Relaxed structures: Y2TaNbO8

Biaxial strain was applied to Y2TaNbO8 in the (100) plane. Positive strain is tensile. Indices refer to the conventional cell of the ordered crystal (C2). The atoms and the rest of the lattice relaxed, so that the only stress is the imposed one.

Y2TaNbO8 (C2), -0.75% biaxial strain in the (100) plane, relaxed in PBEsol (VASP):
{"group": "C2", "cell": {"a": 6.951, "b": 10.818, "c": 5.009, "beta": 130.37}, "sites": [["Nb", "2b", 0, 0.6036, 0.5], ["O", "4c", 0.1583, 0.7114, 0.4097], ["O", "4c", 0.1587, 0.2877, 0.9109], ["O", "4c", 0.2391, 0.5304, 0.9615], ["O", "4c", 0.247, 0.469, 0.4668], ["Ta", "2a", 0, 0.3992, 0], ["Y", "2a", 0, 0.8691, 0], ["Y", "2b", 0, 0.1311, 0.5]]}

Y2TaNbO8 (C2), -1.5% biaxial strain in the (100) plane, relaxed in PBEsol (VASP):
{"group": "C2", "cell": {"a": 6.945, "b": 10.736, "c": 4.971, "beta": 129.95}, "sites": [["Nb", "2b", 0, 0.6037, 0.5], ["O", "4c", 0.1592, 0.7123, 0.4104], ["O", "4c", 0.1596, 0.2867, 0.9119], ["O", "4c", 0.2382, 0.5304, 0.962], ["O", "4c", 0.2458, 0.469, 0.4673], ["Ta", "2a", 0, 0.3992, 0], ["Y", "2a", 0, 0.8691, 0], ["Y", "2b", 0, 0.1311, 0.5]]}

Y2TaNbO8 (C2), -2.25% biaxial strain in the (100) plane, relaxed in PBEsol (VASP):
{"group": "C2", "cell": {"a": 6.939, "b": 10.654, "c": 4.933, "beta": 129.54}, "sites": [["Nb", "2b", 0, 0.604, 0.5], ["O", "4c", 0.1603, 0.7133, 0.4114], ["O", "4c", 0.1607, 0.2857, 0.9131], ["O", "4c", 0.2372, 0.5304, 0.9624], ["O", "4c", 0.2447, 0.4691, 0.4677], ["Ta", "2a", 0, 0.399, 0], ["Y", "2a", 0, 0.8691, 0], ["Y", "2b", 0, 0.1311, 0.5]]}

Y2TaNbO8 (C2), -2.25% biaxial strain in the (100) plane, other dimensions held, relaxed in PBEsol (VASP):
{"group": "C2", "cell": {"a": 6.893, "b": 10.654, "c": 4.933, "beta": 130.15}, "sites": [["Nb", "2b", 0, 0.6048, 0.5], ["O", "4c", 0.1624, 0.7141, 0.4144], ["O", "4c", 0.163, 0.2849, 0.9163], ["O", "4c", 0.2384, 0.5297, 0.9634], ["O", "4c", 0.2459, 0.4698, 0.4688], ["Ta", "2a", 0, 0.3981, 0], ["Y", "2a", 0, 0.8694, 0], ["Y", "2b", 0, 0.1308, 0.5]]}
